Relaxed structures: Sb2CO5

In Sb2CO5, every C atom was replaced by Si or Ge. Each began in the structure of Sb2CO5, and the atoms and the lattice relaxed within its symmetry.

Sb2SiO5 (Imm2), held on the lattice of Sb2CO5, relaxed in PBE+D3(BJ) (VASP):
{"group": "Imm2", "cell": {"a": 3.43, "b": 4.514, "c": 13.471}, "sites": [["O", "2a", 0, 0, 0.0896], ["O", "2a", 0, 0, 0.6148], ["O", "2b", 0, 0.5, 0.4619], ["O", "4d", 0, 0.2357, 0.2749], ["Sb", "2b", 0, 0.5, 0.0269], ["Sb", "2b", 0, 0.5, 0.6922], ["Si", "2b", 0, 0.5, 0.347]]}
